Pb3Ge2Sn (P3m1)

This crystal was built from Si3Ge2Sn (P3m1; itself made from Si by substitution) by replacing Si by Pb.

How was it computed?
VASP relaxed the cell in PBEsol, with PBE PAW potentials (Ge_d, Sn_d, Pb_d), a 500 eV cutoff, Gaussian smearing of 0.1 eV. A copy was also relaxed with the machine-learned potential MACE-MPA-0.

Computing times, on virtual CPUs of a shared server
Method | k-points | One run
PBEsol (VASP) | 10×10×4 | 4.3 min on 2 CPUs
r2SCAN+rVV10 (VASP) | 10×10×4 | 6.7 min on 1 CPU
MACE-MPA-0 | n/a | under 1 s on 1 CPU
One run is the wall time to compute the 6-atom cell from scratch, at fixed geometry with those k-points, plus any analysis of its bands, orbitals and charges, which differs between methods.

A machine-learned potential finds that this structure, once disturbed, distorts and gains at least 50 meV per atom. The density of states is a broadened average over interpolated bands, and can be 20% or more from the value at the Fermi level itself.

What does the calculation predict?
Property | PBEsol | MACE-MPA-0
Formation energy (eV/atom) | 0.237 | 0.219
Volume per atom (Å³) | 33.48 | 34.29
Bulk modulus (GPa) | n/a | 29
Density of states at E_F (states/eV per atom) | 0.21 | n/a

It has no band gap in PBEsol.

What is known of its stability?
At 0 K, MACE-MPA-0 finds a vibration that is very soft or unstable. In PBEsol it is unstable against its elements.

Where are the atoms?
The crystal is trigonal (P3m1). Its primitive cell in extended XYZ format, in Å:
6
Lattice="2.2537 -3.9036 0 -4.5075 0 0 0 0 -11.4182" pbc="T T T"
Pb 0 -2.602 -6.818
Pb 0 0 -5.474
Pb 0 -2.602 -9.8
Ge -2.254 -1.301 -1.751
Ge -2.254 -1.301 -10.7
Sn 0 0 -2.566